Monoclinic SbGaO3 from first principles

This crystal was derived from BiGaO3 (Cm) by replacing Bi by Sb.

Method
The geometry is from r2SCAN (VASP, 520 eV cutoff) under symmetry constraints. Values from the hybrid HSE06 (VASP) and PBEsol (VASP) follow a separate relaxation.

Computing times, on virtual CPUs of a shared Intel Xeon server
Method | k-points | One run
r2SCAN (VASP) | 6×6×5 | 1.7 min on 1 CPU
PBEsol (VASP) | 6×6×5 | 47 s on 1 CPU
r2SCAN+rVV10 (VASP) | 6×6×5 | 1.9 min on 1 CPU
OFR2 (VASP) | 6×6×5 | 66 s on 1 CPU
HSE06 (VASP) | 4×4×4 | 4.5 min on 6 CPUs
DSH (VASP) | 4×4×3 | 4.6 min on 2 CPUs
RPA@r2SCAN (VASP) | n/a | 32 min on 8 CPUs
One run is the wall time to compute the 5-atom cell from scratch, at fixed geometry with those k-points, plus any analysis of its bands, orbitals and charges, which differs between methods. One run of DSH (VASP) leaves out the run for its permittivity. Semilocal runs correct the energies, forces and stresses of HSE06 (VASP) for a coarse k-mesh, and a single run's time leaves them out. The RPA's time for a cell covers about twenty starts of its program, on the primitive cell and several k-meshes, which count as one run.

Spin-orbit coupling is left out of the properties listed below, though the crystal holds Sb. Optical values are for the mean permittivity over polarisations, from direct transitions, broadened by 0.1 eV or more, and lack excitons, local fields and phonons. They have a k-mesh of their own (16×16×14), which can leave them a few per cent off. The onset of absorption is not the band gap. In tests on known crystals, it was typically 23% too low in PBEsol and 8% too low in r2SCAN. In tests on transparent crystals, the index at 589 nm was typically 11% too high in PBEsol and 6% too high in r2SCAN. The HSE06 k-mesh is coarse, which can put its gap about 0.05 eV off.

Structure
The crystal is monoclinic (Cm). Its primitive cell in extended XYZ format, in Å:
5
Lattice="-2.6727 -2.6412 0.0601 -2.6727 2.6412 0.0601 0.226 0 -4.6411" pbc="T T T"
O -2.033 0 -0.558
O -3.387 -1.38 -2.975
O -3.387 1.38 -2.975
Ga -2.164 0 -2.393
Sb 0.089 0 -4.432

Ga has 5 O at 1.84 to 2.03 Å; Sb has 3 O at 2.05 Å.

Stability
At 0 K, PBEsol finds no imaginary vibration at the zone centre, though the machine-learned potential MACE-MPA-0 finds it unstable, with imaginary vibration in a supercell of 40 atoms (down to 65i cm⁻¹). The RPA's numerical error is about 5 meV per atom in a crystal with a clear gap and 15 in one without, or at times three times that, so it doesn't resolve smaller differences. In RPA@r2SCAN (VASP), at the r2SCAN geometry, this crystal's formation energy from the elements is −1.702 eV/atom.

Properties
Property | r2SCAN | HSE06 | PBEsol
Band gap (eV) | 3.08 | 3.85 | 2.34
Formation energy (eV/atom) | −1.707 | −1.568 | −1.625
Volume per atom (Å³) | 13.09 | 13.20 | 12.92
Onset of strong absorption (10 per μm), in eV | 4.09 | n/a | 3.49
Reflectance at 589 nm (%) | 14.6 | n/a | 18.1
Refractive index at 589 nm | 2.24 | n/a | 2.48

In r2SCAN the gap is indirect; the valence edge is mainly O p and Sb s; the conduction edge is mainly Ga s. The hybrid DSH in the program VASP disagrees on the onset of strong absorption (10 per μm), giving 5.22 eV.